Relaxed structures: ZrCrB

Films of ZrCrB with (001) faces were cut to different thicknesses. Each has the bulk's composition, and bare surfaces. Indices refer to the conventional cell of the ordered crystal (P4/nmm). The in-plane lattice was held at the bulk's, and all atoms relaxed.

ZrCrB (P4/nmm), relaxed in PBEsol (our DFT code):
{"group": "P4/nmm", "origin": 2, "cell": {"a": 3.351, "c": 6.708}, "sites": [["B", "2c", 0.25, 0.25, 0.2231], ["Cr", "2a", 0.25, 0.75, 0], ["Zr", "2c", 0.25, 0.25, 0.6475]]}

ZrCrB (P4/nmm), relaxed in SCAN+rVV10 (VASP):
{"group": "P4/nmm", "origin": 2, "cell": {"a": 3.359, "c": 6.764}, "sites": [["B", "2c", 0.25, 0.25, 0.2216], ["Cr", "2a", 0.25, 0.75, 0], ["Zr", "2c", 0.25, 0.25, 0.6483]]}

ZrCrB (P4/nmm), relaxed in LDA (CP2K):
{"group": "P4/nmm", "origin": 2, "cell": {"a": 3.321, "c": 6.655}, "sites": [["B", "2c", 0.25, 0.25, 0.2227], ["Cr", "2a", 0.25, 0.75, 0], ["Zr", "2c", 0.25, 0.25, 0.6472]]}

The (001) surface of ZrCrB (P4/nmm), 6.7 Å film, relaxed in r2SCAN (our DFT code):
6
Lattice="3.3736 0 0 0 3.3736 0 0 0 17.727" pbc="T T F"
Zr 0 1.687 6.517
B 1.687 0 7.407
Cr 0 0 8.863
Cr 1.687 1.687 8.863
B 0 1.687 10.32
Zr 1.687 0 11.21

The (001) surface of ZrCrB (P4/nmm), 6.7 Å film, relaxed in PBEsol (our DFT code):
6
Lattice="3.3513 0 0 0 3.3513 0 0 0 17.727" pbc="T T F"
Zr 0 1.676 6.529
B 1.676 0 7.414
Cr 0 0 8.863
Cr 1.676 1.676 8.863
B 0 1.676 10.313
Zr 1.676 0 11.198

The (001) surface of ZrCrB (P4/nmm), 6.7 Å film, relaxed in SCAN+rVV10 (VASP):
6
Lattice="3.3589 0 0 0 3.3589 0 0 0 17.727" pbc="T T F"
Zr 0 1.679 6.515
B 1.679 0 7.406
Cr 0 0 8.863
Cr 1.679 1.679 8.863
B 0 1.679 10.321
Zr 1.679 0 11.212

The (001) surface of ZrCrB (P4/nmm), 6.7 Å film, relaxed in LDA (CP2K):
6
Lattice="3.3211 0 0 0 3.3211 0 0 0 17.727" pbc="T T F"
Zr 0 1.661 6.544
B 1.661 0 7.427
Cr 0 0 8.863
Cr 1.661 1.661 8.863
B 0 1.661 10.299
Zr 1.661 0 11.183

The (001) surface of ZrCrB (P4/nmm), 13.4 Å film, relaxed in r2SCAN (our DFT code):
12
Lattice="3.3736 0 0 0 3.3736 0 0 0 24.4357" pbc="T T F"
Zr 0 1.687 6.485
B 1.687 0 7.363
Cr 0 0 8.816
Cr 1.687 1.687 8.816
B 0 1.687 10.3
Zr 1.687 0 11.209
Zr 0 1.687 13.226
B 1.687 0 14.136
Cr 0 0 15.62
Cr 1.687 1.687 15.62
B 0 1.687 17.072
Zr 1.687 0 17.951

The (001) surface of ZrCrB (P4/nmm), 13.4 Å film, relaxed in PBEsol (our DFT code):
12
Lattice="3.3513 0 0 0 3.3513 0 0 0 24.4357" pbc="T T F"
Zr 0 1.676 6.529
B 1.676 0 7.411
Cr 0 0 8.856
Cr 1.676 1.676 8.856
B 0 1.676 10.338
Zr 1.676 0 11.218
Zr 0 1.676 13.218
B 1.676 0 14.097
Cr 0 0 15.58
Cr 1.676 1.676 15.58
B 0 1.676 17.024
Zr 1.676 0 17.906

The (001) surface of ZrCrB (P4/nmm), 13.4 Å film, relaxed in SCAN+rVV10 (VASP):
12
Lattice="3.3589 0 0 0 3.3589 0 0 0 24.4357" pbc="T T F"
Zr 0 1.679 6.495
B 1.679 0 7.375
Cr 0 0 8.829
Cr 1.679 1.679 8.829
B 0 1.679 10.317
Zr 1.679 0 11.211
Zr 0 1.679 13.225
B 1.679 0 14.118
Cr 0 0 15.606
Cr 1.679 1.679 15.606
B 0 1.679 17.06
Zr 1.679 0 17.941

The (001) surface of ZrCrB (P4/nmm), 13.4 Å film, relaxed in LDA (CP2K):
12
Lattice="3.3211 0 0 0 3.3211 0 0 0 24.4357" pbc="T T F"
Zr 0 1.661 6.571
B 1.661 0 7.453
Cr 0 0 8.884
Cr 1.661 1.661 8.884
B 0 1.661 10.352
Zr 1.661 0 11.228
Zr 0 1.661 13.208
B 1.661 0 14.084
Cr 0 0 15.551
Cr 1.661 1.661 15.551
B 0 1.661 16.983
Zr 1.661 0 17.865

The (001) surface of ZrCrB (P4/nmm), 20.1 Å film, relaxed in r2SCAN (our DFT code):
18
Lattice="3.3736 0 0 0 3.3736 0 0 0 31.1444" pbc="T T F"
Zr 0 1.687 6.453
B 1.687 0 7.333
Cr 0 0 8.783
Cr 1.687 1.687 8.783
B 0 1.687 10.267
Zr 1.687 0 11.173
Zr 0 1.687 13.184
B 1.687 0 14.076
Cr 0 0 15.572
Cr 1.687 1.687 15.572
B 0 1.687 17.068
Zr 1.687 0 17.96
Zr 0 1.687 19.971
B 1.687 0 20.877
Cr 0 0 22.362
Cr 1.687 1.687 22.362
B 0 1.687 23.811
Zr 1.687 0 24.691

The (001) surface of ZrCrB (P4/nmm), 20.1 Å film, relaxed in PBEsol (our DFT code):
18
Lattice="3.3513 0 0 0 3.3513 0 0 0 31.1444" pbc="T T F"
Zr 0 1.676 6.536
B 1.676 0 7.418
Cr 0 0 8.859
Cr 1.676 1.676 8.859
B 0 1.676 10.342
Zr 1.676 0 11.22
Zr 0 1.676 13.206
B 1.676 0 14.079
Cr 0 0 15.572
Cr 1.676 1.676 15.572
B 0 1.676 17.066
Zr 1.676 0 17.938
Zr 0 1.676 19.924
B 1.676 0 20.803
Cr 0 0 22.285
Cr 1.676 1.676 22.285
B 0 1.676 23.727
Zr 1.676 0 24.608

The (001) surface of ZrCrB (P4/nmm), 20.1 Å film, relaxed in SCAN+rVV10 (VASP):
18
Lattice="3.3589 0 0 0 3.3589 0 0 0 31.1444" pbc="T T F"
Zr 0 1.679 6.451
B 1.679 0 7.331
Cr 0 0 8.784
Cr 1.679 1.679 8.784
B 0 1.679 10.269
Zr 1.679 0 11.171
Zr 0 1.679 13.187
B 1.679 0 14.071
Cr 0 0 15.572
Cr 1.679 1.679 15.572
B 0 1.679 17.074
Zr 1.679 0 17.957
Zr 0 1.679 19.973
B 1.679 0 20.876
Cr 0 0 22.361
Cr 1.679 1.679 22.361
B 0 1.679 23.814
Zr 1.679 0 24.693

The (001) surface of ZrCrB (P4/nmm), 20.1 Å film, relaxed in LDA (CP2K):
18
Lattice="3.3211 0 0 0 3.3211 0 0 0 31.1444" pbc="T T F"
Zr 0 1.661 6.604
B 1.661 0 7.486
Cr 0 0 8.914
Cr 1.661 1.661 8.914
B 0 1.661 10.381
Zr 1.661 0 11.256
Zr 0 1.661 13.224
B 1.661 0 14.094
Cr 0 0 15.572
Cr 1.661 1.661 15.572
B 0 1.661 17.05
Zr 1.661 0 17.921
Zr 0 1.661 19.888
B 1.661 0 20.763
Cr 0 0 22.231
Cr 1.661 1.661 22.231
B 0 1.661 23.659
Zr 1.661 0 24.54
